Computed properties of Bi3V3N8 (Pm)

The starting structure is that of Si3N4 (P6_3/m), with Si replaced by equal parts of Bi and V in one ordered arrangement.

Method
The geometry is from PBE (420 eV cutoff) under symmetry constraints. Single-point runs followed with the hybrid HSE06. Values from the machine-learned potential PET-OMat-S follow a separate relaxation.

Computing times, on virtual CPUs of a shared Intel Xeon (Granite Rapids) server
Method | k-points | One run
PBE | 4×8×3 | 3.7 min on 1 CPU
r2SCAN+D3(BJ) | 4×8×3 | 2.7 min on 1 CPU
HSE06 | 2×4×2 | 5.4 min on 2 CPUs
PET-OMat-S | n/a | 1.1 s on 1 CPU
One run is the wall time to compute the 14-atom cell from scratch, at fixed geometry with those k-points, plus any analysis of its bands, orbitals and charges, which differs between methods.

Spin-orbit coupling is left out of the properties listed below, though the crystal holds Bi. In PBE, the conduction edge lies off the points of symmetry and was only roughly located, which at times puts the electron mass 10% or more off.

Structure
data_Bi3V3N8
_symmetry_space_group_name_H-M 'Pm'
_symmetry_Int_Tables_number 6
_cell_length_a 7.85
_cell_length_b 3.385
_cell_length_c 9.391
_cell_angle_alpha 90
_cell_angle_beta 109.74
_cell_angle_gamma 90
loop_
_atom_site_label
_atom_site_fract_x
_atom_site_fract_y
_atom_site_fract_z
N1 0.3676 0 0.7222
N2 0.7036 0.5 0.4385
N3 0.176 0 0.9268
N4 0.0331 0.5 0.6814
N5 0.2152 0.5 0.2461
N6 0.7125 0 0.6812
N7 0.6484 0.5 0.9097
N8 0.0556 0 0.4432
V1 0.143 0 0.7204
V2 0.7802 0.5 0.6268
V3 0.6061 0 0.8275
Bi1 0.3313 0.5 0.0613
Bi2 0.326 0 0.4106
Bi3 0.9014 0.5 0.3043

Stability
At 0 K, PBE finds no imaginary vibration at the zone centre.

Properties
Property | PBE | HSE06 | PET-OMat-S
Band gap (eV) | 0.34 | 0.98 | n/a
Formation energy (eV/atom) | 0.020 | n/a | −0.021
Volume per atom (Å³) | 16.78 | n/a | 16.34
Bulk modulus (GPa) | 44 | n/a | 55
Harmonic-mean electron mass (m_e) | 0.854 | n/a | n/a

In PBE the gap is indirect; the valence edge is mainly N p; the conduction edge is mainly V d.